Relaxed structures: K2Cu3Se4O12

One point defect at a time was put into K2Cu3Se4O12: O vacancy (site 3 of 6); Cu vacancy (site 1 of 2); Se vacancy (site 1 of 2). The perfect cell has 42 atoms. Its lattice was held, and the atoms relaxed.

A neutral O vacancy (site 3 of 6) in K2Cu3Se4O12 (P-1), 42-atom cell, spin-polarized, relaxed in r2SCAN:
41
Lattice="-2.7753 1.0904 -7.881 5.049 7.2538 -0.0414 5.8141 -7.2145 0.0673" pbc="T T T"
Cu 2.22 8.257 -7.915
Cu 2.682 1.138 -7.85
O 1.105 2.964 -7.746
O 4.136 2.47 -7.587
O 6.615 2.47 -7.57
Se 5.425 -0.596 -6.868
Se 0.005 -0.124 -6.834
Cu -0.096 3.033 -6.257
O 0.032 -1.634 -6.188
O 5.493 -2.015 -5.998
O 2.64 0.63 -5.956
Cu 5.341 2.479 -6.047
O 8.123 0.611 -5.948
K 2.511 4.972 -5.572
K 2.676 -2.169 -5.485
O 4.212 -4.372 -4.998
O 1.287 2.66 -4.798
O 6.681 2.544 -4.681
O 3.953 2.656 -4.747
Se 2.595 1.625 -4.551
Se 8.152 1.676 -4.612
Se -0.015 -0.509 -3.267
Se 5.555 -0.462 -3.27
O 6.849 -1.553 -3.084
O 1.396 -1.457 -3.078
O 4.179 -1.462 -3.069
O 3.82 5.58 -3.113
K 5.576 -3.847 -2.485
K 5.315 3.332 -2.216
O -0.082 0.479 -1.867
O 5.58 0.515 -1.872
O 2.489 3.077 -1.933
Cu 2.789 -1.264 -1.761
Cu 8.214 -1.843 -1.722
O 8.118 2.832 -1.618
Se 8.148 1.326 -0.973
Se 2.483 1.728 -0.913
O 6.967 -1.901 -0.184
O 9.458 -1.805 -0.185
O 1.54 -1.286 -0.229
O 4.003 -1.271 -0.225

A neutral O vacancy (site 3 of 6) in K2Cu3Se4O12 (P-1), 42-atom cell, spin-polarized, relaxed in PBEsol (doubtful):
41
Lattice="-2.7722 1.1409 -7.8742 5.0205 7.3712 -0.0635 5.7751 -7.327 0.1093" pbc="T T T"
Cu 2.187 8.397 -7.933
Cu 2.695 1.142 -7.844
O 1.039 2.891 -7.721
O 4.075 2.519 -7.55
O 6.549 2.517 -7.528
Se 5.41 -0.599 -6.836
Se 0.017 -0.072 -6.814
Cu -0.121 3.041 -6.251
O 5.471 -2.091 -6.068
O 0.039 -1.58 -6.134
Cu 5.283 2.488 -6.013
O 2.551 0.647 -5.924
O 8.104 0.648 -5.905
K 2.538 5.077 -5.526
K 2.631 -2.187 -5.449
O 4.178 -4.381 -4.969
O 1.24 2.794 -4.822
O 3.909 2.645 -4.677
Se 8.11 1.737 -4.582
O 6.622 2.594 -4.647
Se 2.498 1.668 -4.536
Se 0.009 -0.469 -3.278
Se 5.552 -0.396 -3.293
O 1.398 -1.463 -3.075
O 6.817 -1.541 -3.081
O 4.143 -1.371 -3.132
O 3.798 5.731 -3.149
K 5.486 -3.788 -2.45
K 5.295 3.435 -2.242
O -0.059 0.53 -1.869
O 5.573 0.57 -1.874
Cu 2.793 -1.238 -1.773
O 2.343 2.993 -1.793
Cu 8.169 -1.694 -1.715
O 8.064 2.831 -1.625
Se 8.096 1.318 -0.961
Se 2.397 1.624 -0.848
O 6.935 -1.852 -0.177
O 9.425 -1.791 -0.199
O 1.557 -1.293 -0.233
O 4.012 -1.288 -0.24

A neutral Cu vacancy (site 1 of 2) in K2Cu3Se4O12 (P-1), 42-atom cell, spin-polarized, relaxed in r2SCAN:
{"group": "P-1", "cell": {"a": 8.426, "b": 8.838, "c": 9.266, "alpha": 106.3, "beta": 108.31, "gamma": 94.45}, "sites": [["Cu", "1g", 0, 0.5, 0.5], ["Cu", "2i", 0.2249, 0.6838, 0.9353], ["Cu", "2i", 0.2274, 0.179, 0.4416], ["K", "2i", 0.2712, 0.7801, 0.3478], ["K", "2i", 0.2911, 0.2781, 0.8596], ["O", "2i", 0.0338, 0.2739, 0.488], ["O", "2i", 0.0363, 0.0208, 0.2852], ["O", "2i", 0.039, 0.5489, 0.7663], ["O", "2i", 0.0562, 0.7541, 0.0088], ["O", "2i", 0.224, 0.9877, 0.6093], ["O", "2i", 0.2252, 0.4741, 0.1219], ["O", "2i", 0.2398, 0.5766, 0.5439], ["O", "2i", 0.2679, 0.0976, 0.0497], ["O", "2i", 0.384, 0.5833, 0.8571], ["O", "2i", 0.3913, 0.0834, 0.3557], ["O", "2i", 0.3966, 0.835, 0.1041], ["O", "2i", 0.402, 0.3424, 0.6184], ["Se", "2i", 0.1151, 0.3457, 0.1684], ["Se", "2i", 0.1213, 0.8793, 0.6824], ["Se", "2i", 0.4164, 0.5444, 0.6755], ["Se", "2i", 0.4235, 0.0454, 0.1761]]}

A neutral Cu vacancy (site 1 of 2) in K2Cu3Se4O12 (P-1), 42-atom cell, spin-polarized, relaxed in PBEsol:
{"group": "P-1", "cell": {"a": 8.426, "b": 8.919, "c": 9.33, "alpha": 107.5, "beta": 108.72, "gamma": 93.82}, "sites": [["Cu", "1g", 0, 0.5, 0.5], ["Cu", "2i", 0.2215, 0.6864, 0.9351], ["Cu", "2i", 0.2299, 0.191, 0.4357], ["K", "2i", 0.276, 0.7852, 0.3507], ["K", "2i", 0.3002, 0.2804, 0.8617], ["O", "2i", 0.0349, 0.5518, 0.7622], ["O", "2i", 0.0406, 0.2799, 0.4865], ["O", "2i", 0.0444, 0.0289, 0.2831], ["O", "2i", 0.0508, 0.7554, 0.0085], ["O", "2i", 0.2205, 0.9825, 0.6166], ["O", "2i", 0.2343, 0.4733, 0.13], ["O", "2i", 0.2387, 0.5844, 0.5489], ["O", "2i", 0.2688, 0.1004, 0.049], ["O", "2i", 0.3821, 0.5828, 0.86], ["O", "2i", 0.3948, 0.8378, 0.1082], ["O", "2i", 0.3953, 0.0925, 0.3598], ["O", "2i", 0.404, 0.3474, 0.6155], ["Se", "2i", 0.12, 0.8745, 0.6886], ["Se", "2i", 0.1218, 0.3434, 0.1713], ["Se", "2i", 0.4172, 0.5508, 0.6804], ["Se", "2i", 0.4254, 0.048, 0.1768]]}

A neutral Se vacancy (site 1 of 2) in K2Cu3Se4O12 (P-1), 42-atom cell, spin-polarized, relaxed in r2SCAN:
41
Lattice="-2.7753 1.0904 -7.881 5.049 7.2538 -0.0414 5.8141 -7.2145 0.0673" pbc="T T T"
O 6.599 2.499 -7.652
O -1.516 2.64 -7.718
O 0.977 2.854 -7.658
O 4.11 2.448 -7.599
Se 0.028 -0.257 -6.878
Se 5.493 -0.438 -6.79
O 0.058 -1.79 -6.292
Cu 5.415 2.466 -6.065
Cu -0.313 2.703 -6.126
O 5.606 -1.905 -6.036
O 2.612 0.573 -5.993
K 2.499 4.824 -5.673
K 2.794 -2.34 -5.555
O 8.026 1.767 -5.139
O 6.827 2.451 -4.766
O 1.231 2.612 -4.845
O 3.935 2.587 -4.77
O 4.115 -4.71 -4.747
Se 2.562 1.573 -4.6
Se 0.006 -0.564 -3.43
Se 5.566 -0.497 -3.267
O 1.416 -1.524 -3.154
O 4.18 -1.499 -3.116
O 3.819 5.547 -3.144
O 6.845 -1.583 -2.988
K 5.549 -3.918 -2.424
K 5.372 3.303 -2.405
O -0.038 0.525 -2.157
O 5.489 0.517 -1.89
Cu 2.761 -1.393 -1.807
O 2.497 3.083 -1.768
Cu 8.321 -1.71 -1.692
O 8.027 2.974 -1.527
Se 8.086 1.422 -1.011
Se 2.59 1.603 -1.032
O 3.999 -1.338 -0.291
O 7.114 -1.736 -0.172
O 1.505 -1.351 -0.208
O 9.611 -1.49 -0.076
Cu -0.004 0.031 -0.077
Cu 5.446 0.017 -0.001

A neutral Se vacancy (site 1 of 2) in K2Cu3Se4O12 (P-1), 42-atom cell, spin-polarized, relaxed in PBEsol (doubtful):
41
Lattice="-2.7722 1.1409 -7.8742 5.0205 7.3712 -0.0635 5.7751 -7.327 0.1093" pbc="T T T"
O -1.492 2.539 -7.634
O 4.033 2.508 -7.57
O 6.515 2.521 -7.635
O 0.956 2.888 -7.627
Se 0.022 -0.226 -6.859
Se 5.457 -0.366 -6.777
O 0.076 -1.75 -6.219
Cu 5.357 2.517 -6.057
Cu -0.302 2.723 -6.134
O 5.576 -1.821 -5.979
O 2.545 0.621 -5.973
K 2.488 4.899 -5.649
K 2.78 -2.29 -5.506
O 7.977 1.874 -5.041
O 6.802 2.61 -4.779
O 1.174 2.716 -4.835
O 4.098 -4.747 -4.7
O 3.892 2.649 -4.745
Se 2.502 1.641 -4.578
Se 0.04 -0.533 -3.433
Se 5.536 -0.477 -3.266
O 3.768 5.74 -3.194
O 1.414 -1.547 -3.133
O 4.13 -1.466 -3.138
O 6.798 -1.598 -2.97
K 5.308 3.42 -2.374
K 5.511 -3.927 -2.349
O 0.016 0.578 -2.149
O 5.458 0.549 -1.877
Cu 2.76 -1.394 -1.789
O 2.438 3.001 -1.78
Cu 8.253 -1.618 -1.679
O 7.959 2.951 -1.565
Se 8.007 1.397 -1.019
Se 2.58 1.523 -1.042
O 4.013 -1.364 -0.289
O 7.051 -1.736 -0.158
O 1.522 -1.448 -0.227
Cu -0.017 -0.008 -0.161
O 9.541 -1.521 -0.128
Cu 5.411 0.01 0.008
